Computed properties of Sn5C3 (R3m)

Sn5C3 was modelled from Si5C3 (R3m; itself made from Si by substitution) by replacing Si by Sn.

Structure relaxed by r2SCAN in our DFT code. Relaxed separately: the hybrid HSE06 (our DFT code), PBEsol (our DFT code) and the machine-learned potential PET-OMAD-S.

Computing times, on virtual CPUs of a shared Intel Xeon server
Method | k-points | One run
r2SCAN (our DFT code) | 11×11×11 | 3.9 min on 2 CPUs
PBEsol (our DFT code) | 11×11×11 | 4.1 min on 1 CPU
mBEEF (VASP) | 11×11×11 | not given
r2SCAN (our DFT code, second run) | 11×11×11 | 2.3 min on 2 CPUs
HSE06 (our DFT code) | 9×9×9 | 2.5 min on 16 CPUs
PET-OMAD-S | n/a | under 1 s on 1 CPU
One run is the wall time to compute the 8-atom cell from scratch, at fixed geometry with those k-points, plus any analysis of its bands, orbitals and charges, which differs between methods.

The cell's proportions changed by 22% as it relaxed. A machine-learned potential finds that this structure, once disturbed, distorts and gains at least 6 meV per atom. The formation energy's elemental references include diamond-cubic C. HSE06 tends to make a metal's bands too wide and its moments too large, so a GGA is often nearer to measurement. The density of states is a broadened average over interpolated bands, and can be 20% or more from the value at the Fermi level itself.

The crystal is trigonal (R3m). Its primitive cell in extended XYZ format, in Å:
8
Lattice="-1.7403 3.0142 0 1.7403 3.0142 0 -1.7403 -1.0047 -15.7217" pbc="T T T"
C 0 4.019 -0.859
C 0 2.009 -10.493
C -1.74 3.014 -15.126
Sn -1.74 3.014 -1.887
Sn 0 2.009 -8.256
Sn -1.74 3.014 -4.802
Sn -1.74 1.005 -11.244
Sn -1.74 1.005 -14.151

At 0 K, r2SCAN finds no imaginary vibration at the zone centre, though PET-OMAD-S finds almost no stiffness against one strain. In r2SCAN it is unstable against its elements.

Property | r2SCAN | HSE06 | PBEsol | PET-OMAD-S
Formation energy (eV/atom) | 0.643 | 0.713 | 0.617 | 0.613
Volume per atom (Å³) | 20.62 | 20.40 | 19.99 | 19.85
Bulk modulus (GPa) | n/a | n/a | 64 | n/a
Density of states at E_F (states/eV per atom) | 0.19 | 0.17 | 0.21 | n/a
Highest phonon at Γ (cm⁻¹) | 1008 | n/a | 1056 | 1036

It has no band gap in r2SCAN, and the states at the Fermi level are mainly Sn p and C p. It has none in HSE06 either.